Relaxed structures: Sn4S7Se

A uniaxial stress strained Sn4S7Se along [0001]. Positive strain is tensile. The atoms and the rest of the lattice relaxed, so that the only stress is the imposed one.

Sn4S7Se (P3m1), relaxed in PBE+D3(BJ) (VASP):
{"group": "P3m1", "cell": {"a": 3.688, "c": 23.371}, "sites": [["S", "1a", 0, 0, 0.501], ["S", "1a", 0, 0, 0.7489], ["S", "1a", 0, 0, 0.997], ["S", "1b", "1/3", "2/3", 0.123], ["S", "1b", "1/3", "2/3", 0.6269], ["S", "1c", "2/3", "1/3", 0.3797], ["S", "1c", "2/3", "1/3", 0.8748], ["Se", "1a", 0, 0, 0.2464], ["Sn", "1b", "1/3", "2/3", 0.3165], ["Sn", "1b", "1/3", "2/3", 0.8119], ["Sn", "1c", "2/3", "1/3", 0.06], ["Sn", "1c", "2/3", "1/3", 0.564]]}

Sn4S7Se (P3m1), +1.5% uniaxial strain along [0001], relaxed in PBE+D3(BJ) (VASP):
{"group": "P3m1", "cell": {"a": 3.684, "c": 23.72}, "sites": [["S", "1a", 0, 0, 0.5017], ["S", "1a", 0, 0, 0.7496], ["S", "1a", 0, 0, 0.9977], ["S", "1b", "1/3", "2/3", 0.1222], ["S", "1b", "1/3", "2/3", 0.626], ["S", "1c", "2/3", "1/3", 0.3791], ["S", "1c", "2/3", "1/3", 0.874], ["Se", "1a", 0, 0, 0.2474], ["Sn", "1b", "1/3", "2/3", 0.3166], ["Sn", "1b", "1/3", "2/3", 0.8118], ["Sn", "1c", "2/3", "1/3", 0.0599], ["Sn", "1c", "2/3", "1/3", 0.5638]]}

Sn4S7Se (P3m1), +3% uniaxial strain along [0001], relaxed in PBE+D3(BJ) (VASP):
{"group": "P3m1", "cell": {"a": 3.68, "c": 24.071}, "sites": [["S", "1a", 0, 0, 0.5023], ["S", "1a", 0, 0, 0.7505], ["S", "1a", 0, 0, 0.9986], ["S", "1b", "1/3", "2/3", 0.1214], ["S", "1b", "1/3", "2/3", 0.6251], ["S", "1c", "2/3", "1/3", 0.3783], ["S", "1c", "2/3", "1/3", 0.8733], ["Se", "1a", 0, 0, 0.2483], ["Sn", "1b", "1/3", "2/3", 0.3166], ["Sn", "1b", "1/3", "2/3", 0.8119], ["Sn", "1c", "2/3", "1/3", 0.0599], ["Sn", "1c", "2/3", "1/3", 0.5637]]}

Sn4S7Se (P3m1), +4.5% uniaxial strain along [0001], relaxed in PBE+D3(BJ) (VASP):
{"group": "P3m1", "cell": {"a": 3.678, "c": 24.421}, "sites": [["S", "1a", 0, 0, 0.5034], ["S", "1a", 0, 0, 0.7515], ["S", "1a", 0, 0, 0.9991], ["S", "1b", "1/3", "2/3", 0.1204], ["S", "1b", "1/3", "2/3", 0.6246], ["S", "1c", "2/3", "1/3", 0.3772], ["S", "1c", "2/3", "1/3", 0.8727], ["Se", "1a", 0, 0, 0.2489], ["Sn", "1b", "1/3", "2/3", 0.3164], ["Sn", "1b", "1/3", "2/3", 0.8121], ["Sn", "1c", "2/3", "1/3", 0.0597], ["Sn", "1c", "2/3", "1/3", 0.564]]}

Sn4S7Se (P3m1), +4.5% uniaxial strain along [0001], other dimensions held, relaxed in PBE+D3(BJ) (VASP):
{"group": "P3m1", "cell": {"a": 3.688, "c": 24.421}, "sites": [["S", "1a", 0, 0, 0.5035], ["S", "1a", 0, 0, 0.7516], ["S", "1a", 0, 0, 0.9993], ["S", "1b", "1/3", "2/3", 0.1203], ["S", "1b", "1/3", "2/3", 0.6245], ["S", "1c", "2/3", "1/3", 0.3771], ["S", "1c", "2/3", "1/3", 0.8725], ["Se", "1a", 0, 0, 0.249], ["Sn", "1b", "1/3", "2/3", 0.3163], ["Sn", "1b", "1/3", "2/3", 0.8121], ["Sn", "1c", "2/3", "1/3", 0.0597], ["Sn", "1c", "2/3", "1/3", 0.564]]}
